Relaxed structures: Cd3S2Se

In Cd3S2Se, every Cd atom was replaced by Mg, Mn, Hg or Pb. Each began in the structure of Cd3S2Se, and the atoms and the lattice relaxed within its symmetry.

Cd3S2Se (P63mc), relaxed in r2SCAN (VASP):
{"group": "P6_3mc", "cell": {"a": 4.227, "c": 20.66}, "sites": [["Cd", "2b", "1/3", "2/3", 0.0001], ["Cd", "2b", "1/3", "2/3", 0.3382], ["Cd", "2b", "1/3", "2/3", 0.6621], ["S", "2b", "1/3", "2/3", 0.1238], ["S", "2b", "1/3", "2/3", 0.4617], ["Se", "2b", "1/3", "2/3", 0.7911]]}

Cd3S2Se (P63mc), relaxed in PBEsol (Quantum ESPRESSO):
{"group": "P6_3mc", "cell": {"a": 4.187, "c": 20.491}, "sites": [["Cd", "2b", "1/3", "2/3", 0.0001], ["Cd", "2b", "1/3", "2/3", 0.3384], ["Cd", "2b", "1/3", "2/3", 0.6621], ["S", "2b", "1/3", "2/3", 0.1238], ["S", "2b", "1/3", "2/3", 0.4617], ["Se", "2b", "1/3", "2/3", 0.7909]]}

Mg3S2Se (P63mc), relaxed in r2SCAN (VASP):
{"group": "P6_3mc", "cell": {"a": 4.085, "c": 19.705}, "sites": [["Mg", "2b", "1/3", "2/3", 0.3381], ["Mg", "2b", "1/3", "2/3", 0.6609], ["Mg", "2b", "1/3", "2/3", 0.9997], ["S", "2b", "1/3", "2/3", 0.124], ["S", "2b", "1/3", "2/3", 0.4625], ["Se", "2b", "1/3", "2/3", 0.7919]]}

Mg3S2Se (P63mc), relaxed in PBEsol (Quantum ESPRESSO):
{"group": "P6_3mc", "cell": {"a": 4.088, "c": 19.622}, "sites": [["Mg", "2b", "1/3", "2/3", 0.3382], ["Mg", "2b", "1/3", "2/3", 0.6603], ["Mg", "2b", "1/3", "2/3", 0.9994], ["S", "2b", "1/3", "2/3", 0.1242], ["S", "2b", "1/3", "2/3", 0.463], ["Se", "2b", "1/3", "2/3", 0.7919]]}

Mn3S2Se (P63mc), spin-polarized, relaxed in PBEsol (Quantum ESPRESSO):
{"group": "P6_3mc", "cell": {"a": 3.995, "c": 19.408}, "sites": [["Mn", "2b", "1/3", "2/3", 0.3398], ["Mn", "2b", "1/3", "2/3", 0.6599], ["Mn", "2b", "1/3", "2/3", 0.9997], ["S", "2b", "1/3", "2/3", 0.1238], ["S", "2b", "1/3", "2/3", 0.4629], ["Se", "2b", "1/3", "2/3", 0.7909]]}

Hg3S2Se (P63mc), relaxed in PBEsol (Quantum ESPRESSO):
{"group": "P6_3mc", "cell": {"a": 4.219, "c": 20.708}, "sites": [["Hg", "2b", "1/3", "2/3", 0], ["Hg", "2b", "1/3", "2/3", 0.3388], ["Hg", "2b", "1/3", "2/3", 0.662], ["S", "2b", "1/3", "2/3", 0.1238], ["S", "2b", "1/3", "2/3", 0.4616], ["Se", "2b", "1/3", "2/3", 0.7908]]}

Pb3S2Se (P63/mmc), relaxed in PBEsol (Quantum ESPRESSO):
{"group": "P6_3/mmc", "cell": {"a": 5.029, "c": 17.737}, "sites": [["Pb", "2c", "1/3", "2/3", 0.25], ["Pb", "4f", "1/3", "2/3", 0.5799], ["S", "4f", "1/3", "2/3", 0.0836], ["Se", "2d", "1/3", "2/3", 0.75]]}

Hg3S2Se (P63mc), held on the lattice of Cd3S2Se, relaxed in r2SCAN (VASP):
{"group": "P6_3mc", "cell": {"a": 4.227, "c": 20.661}, "sites": [["Hg", "2b", "1/3", "2/3", 0.3385], ["Hg", "2b", "1/3", "2/3", 0.6619], ["Hg", "2b", "1/3", "2/3", 0.9999], ["S", "2b", "1/3", "2/3", 0.124], ["S", "2b", "1/3", "2/3", 0.4618], ["Se", "2b", "1/3", "2/3", 0.7909]]}

Hg3S2Se (P63mc), held on the lattice of Cd3S2Se, relaxed in PBEsol (Quantum ESPRESSO):
{"group": "P6_3mc", "cell": {"a": 4.187, "c": 20.491}, "sites": [["Hg", "2b", "1/3", "2/3", 0.3388], ["Hg", "2b", "1/3", "2/3", 0.6618], ["Hg", "2b", "1/3", "2/3", 0.9998], ["S", "2b", "1/3", "2/3", 0.1239], ["S", "2b", "1/3", "2/3", 0.4619], ["Se", "2b", "1/3", "2/3", 0.7908]]}
